Relaxed structures: Ge2SiC

Hydrostatic pressure was applied to Ge2SiC. The atoms and the lattice relaxed at each pressure.

Ge2SiC (R-3m), unstable to distortion according to a learned potential, relaxed in r2SCAN+rVV10 (VASP):
{"group": "R-3m", "cell": {"a": 3.73, "c": 35.527}, "sites": [["C", "6c", 0, 0, 0.3394], ["Ge", "6c", 0, 0, 0.0881], ["Ge", "6c", 0, 0, 0.394], ["Si", "6c", 0, 0, 0.155]]}

Ge2SiC (R-3m), unstable to distortion according to a learned potential, relaxed in rev-vdW-DF2 (VASP):
{"group": "R-3m", "cell": {"a": 3.753, "c": 35.817}, "sites": [["C", "6c", 0, 0, 0.3392], ["Ge", "6c", 0, 0, 0.0882], ["Ge", "6c", 0, 0, 0.3937], ["Si", "6c", 0, 0, 0.155]]}

Ge2SiC (R-3m), at 0.5 GPa, relaxed in r2SCAN+rVV10 (VASP):
{"group": "R-3m", "cell": {"a": 3.722, "c": 35.482}, "sites": [["C", "6c", 0, 0, 0.3394], ["Ge", "6c", 0, 0, 0.0882], ["Ge", "6c", 0, 0, 0.394], ["Si", "6c", 0, 0, 0.1549]]}

Ge2SiC (R-3m), at 0.5 GPa, relaxed in rev-vdW-DF2 (VASP):
{"group": "R-3m", "cell": {"a": 3.745, "c": 35.766}, "sites": [["C", "6c", 0, 0, 0.3392], ["Ge", "6c", 0, 0, 0.0882], ["Ge", "6c", 0, 0, 0.3936], ["Si", "6c", 0, 0, 0.155]]}

Ge2SiC (R-3m), at 1 GPa, relaxed in r2SCAN+rVV10 (VASP):
{"group": "R-3m", "cell": {"a": 3.714, "c": 35.441}, "sites": [["C", "6c", 0, 0, 0.3394], ["Ge", "6c", 0, 0, 0.0882], ["Ge", "6c", 0, 0, 0.394], ["Si", "6c", 0, 0, 0.1549]]}

Ge2SiC (R-3m), at 1 GPa, relaxed in rev-vdW-DF2 (VASP):
{"group": "R-3m", "cell": {"a": 3.736, "c": 35.719}, "sites": [["C", "6c", 0, 0, 0.3392], ["Ge", "6c", 0, 0, 0.0883], ["Ge", "6c", 0, 0, 0.3936], ["Si", "6c", 0, 0, 0.155]]}

Ge2SiC (R-3m), at 1.5 GPa, relaxed in r2SCAN+rVV10 (VASP):
{"group": "R-3m", "cell": {"a": 3.707, "c": 35.401}, "sites": [["C", "6c", 0, 0, 0.3393], ["Ge", "6c", 0, 0, 0.0882], ["Ge", "6c", 0, 0, 0.394], ["Si", "6c", 0, 0, 0.1549]]}

Ge2SiC (R-3m), at 1.5 GPa, relaxed in rev-vdW-DF2 (VASP):
{"group": "R-3m", "cell": {"a": 3.727, "c": 35.674}, "sites": [["C", "6c", 0, 0, 0.3391], ["Ge", "6c", 0, 0, 0.0883], ["Ge", "6c", 0, 0, 0.3936], ["Si", "6c", 0, 0, 0.155]]}

Ge2SiC (R-3m), at 2 GPa, relaxed in r2SCAN+rVV10 (VASP):
{"group": "R-3m", "cell": {"a": 3.7, "c": 35.362}, "sites": [["C", "6c", 0, 0, 0.3393], ["Ge", "6c", 0, 0, 0.0883], ["Ge", "6c", 0, 0, 0.3939], ["Si", "6c", 0, 0, 0.1549]]}

Ge2SiC (R-3m), at 2 GPa, relaxed in rev-vdW-DF2 (VASP):
{"group": "R-3m", "cell": {"a": 3.719, "c": 35.631}, "sites": [["C", "6c", 0, 0, 0.3391], ["Ge", "6c", 0, 0, 0.0883], ["Ge", "6c", 0, 0, 0.3935], ["Si", "6c", 0, 0, 0.1549]]}
